Crystal record: Lu2OSeF2 (P4/mmm)

Lu2OSeF2 was modelled from Lu2OSCl2 (P-4m2; itself made from LuOBr by substitution) by replacing Cl by F, then replacing S by Se.

How was it computed?
PBE+D3(BJ): plane-wave DFT (VASP), gave the structure
HSE06@PBE: hybrid DFT (GPAW), at the PBE+D3(BJ) geometry
SevenNet-0+D3(BJ): machine-learned potential, relaxed for itself
mBJ: DFT with a model potential (VASP), at the PBE+D3(BJ) geometry

Computing times, on virtual CPUs of a shared server
Method | k-points | One run
PBE+D3(BJ) (VASP) | 6×6×6 | not given
mBJ (VASP) | 6×6×6 | not given
HSE06@PBE (GPAW) | 3×3×4 | 2.2 min on 4 CPUs
SevenNet-0+D3(BJ) | n/a | under 1 s on 1 CPU
One run is the wall time to compute the 6-atom cell from scratch, at fixed geometry with those k-points, plus any analysis of its bands, orbitals and charges, which differs between methods.

A machine-learned potential finds that this structure, once disturbed, distorts and gains at least 298 meV per atom.

Where are the atoms?
The crystal is tetragonal (P4/mmm). Its primitive cell in fractional coordinates:
a, b, c = 5.167, 5.167, 4.286 Å; α, β, γ = 90°, 90°, 90°
O 0 0 0.5
Se 0.5 0.5 0.5
F 0.5 0 0
F 0 0.5 0
Lu 0 0.5 0.5
Lu 0.5 0 0.5

Lu has 2 F at 2.14, 2 O at 2.58 and 2 Se at 2.58 Å.

What does the calculation predict?
Band gap (eV): PBE+D3(BJ) gives 1.27, HSE06@PBE gives 2.86, mBJ gives 2.52
Formation energy (eV/atom): PBE+D3(BJ) gives −2.830, SevenNet-0+D3(BJ) gives −2.940
Volume per atom (Å³): PBE+D3(BJ) gives 19.07, SevenNet-0+D3(BJ) gives 18.77
Bulk modulus (GPa): SevenNet-0+D3(BJ) gives 101
Harmonic-mean electron mass (m_e): PBE+D3(BJ) gives 0.348
Harmonic-mean hole mass (m_e): PBE+D3(BJ) gives 1.32

In PBE+D3(BJ) the gap is direct; the valence edge is mainly O p; the conduction edge is mainly Lu d.

What is known of its stability?
At 0 K, SevenNet-0+D3(BJ) finds it unstable, with imaginary vibration at the zone centre (down to 229i cm⁻¹).